Relaxed structures: Ga2Al3P2As3

In Ga2Al3P2As3, every P atom was replaced by N or Sb. Each began in the structure of Ga2Al3P2As3, and the atoms and the lattice relaxed within its symmetry.

Ga2Al3P2As3 (Cm), relaxed in BLYP (SIESTA):
{"group": "Cm", "cell": {"a": 13.496, "b": 4.074, "c": 9.97, "beta": 119.5}, "sites": [["Al", "2a", 0.1999, 0, 0.792], ["Al", "2a", 0.2962, 0.5, 0.1982], ["Al", "2a", 0.3958, 0, 0.6004], ["As", "2a", 0, 0, 0.7506], ["As", "2a", 0.2989, 0.5, 0.9475], ["As", "2a", 0.3987, 0, 0.3498], ["Ga", "2a", 0.0048, 0, 0.0085], ["Ga", "2a", 0.1031, 0.5, 0.4006], ["P", "2a", 0.1024, 0.5, 0.154], ["P", "2a", 0.2001, 0, 0.5483]]}

Ga2Al3N2As3 (Cm), relaxed in PBEsol (VASP):
{"group": "Cm", "cell": {"a": 12.227, "b": 3.668, "c": 8.959, "beta": 120.89}, "sites": [["Al", "2a", 0.195, 0, 0.74], ["Al", "2a", 0.269, 0.5, 0.1862], ["Al", "2a", 0.3719, 0, 0.5999], ["As", "2a", 0.0056, 0, 0.7681], ["As", "2a", 0.3003, 0.5, 0.9379], ["As", "2a", 0.4023, 0, 0.3533], ["Ga", "2a", 0.0287, 0, 0.0552], ["Ga", "2a", 0.1188, 0.5, 0.4016], ["N", "2a", 0.1117, 0.5, 0.1785], ["N", "2a", 0.1967, 0, 0.5292]]}

Ga2Al3N2As3 (Cm), relaxed in BLYP (SIESTA):
{"group": "Cm", "cell": {"a": 12.528, "b": 3.823, "c": 9.202, "beta": 120.3}, "sites": [["Al", "2a", 0.1272, 0.5, 0.4004], ["Al", "2a", 0.2283, 0, 0.8101], ["Al", "2a", 0.3019, 0.5, 0.2533], ["As", "2a", 0.1012, 0.5, 0.6494], ["As", "2a", 0.2021, 0, 0.0617], ["As", "2a", 0.4975, 0.5, 0.2403], ["Ga", "2a", 0.3828, 0, 0.5996], ["Ga", "2a", 0.4744, 0.5, 0.9522], ["N", "2a", 0.2988, 0.5, 0.4614], ["N", "2a", 0.3859, 0, 0.8217]]}

Ga2Al3Sb2As3 (Cm), relaxed in PBEsol (VASP):
{"group": "Cm", "cell": {"a": 13.747, "b": 4.149, "c": 10.135, "beta": 119.62}, "sites": [["Al", "2a", 0.2, 0, 0.8183], ["Al", "2a", 0.3102, 0.5, 0.205], ["Al", "2a", 0.4096, 0, 0.5996], ["As", "2a", 0.299, 0.5, 0.9544], ["As", "2a", 0.4003, 0, 0.3497], ["As", "2a", 0.4997, 0.5, 0.745], ["Ga", "2a", 0.0933, 0.5, 0.3978], ["Ga", "2a", 0.4877, 0.5, 0.9804], ["Sb", "2a", 0.0973, 0.5, 0.1415], ["Sb", "2a", 0.2029, 0, 0.5583]]}

Ga2Al3Sb2As3 (Cm), relaxed in BLYP (SIESTA):
{"group": "Cm", "cell": {"a": 14.215, "b": 4.278, "c": 10.478, "beta": 119.61}, "sites": [["Al", "2a", 0.0908, 0.5, 0.401], ["Al", "2a", 0.1905, 0, 0.7958], ["Al", "2a", 0.3002, 0.5, 0.1831], ["As", "2a", 0.1005, 0.5, 0.6506], ["As", "2a", 0.2023, 0, 0.0458], ["As", "2a", 0.4999, 0.5, 0.2564], ["Ga", "2a", 0.0115, 0, 0.0185], ["Ga", "2a", 0.4062, 0, 0.6009], ["Sb", "2a", 0.2961, 0.5, 0.4406], ["Sb", "2a", 0.4019, 0, 0.8572]]}
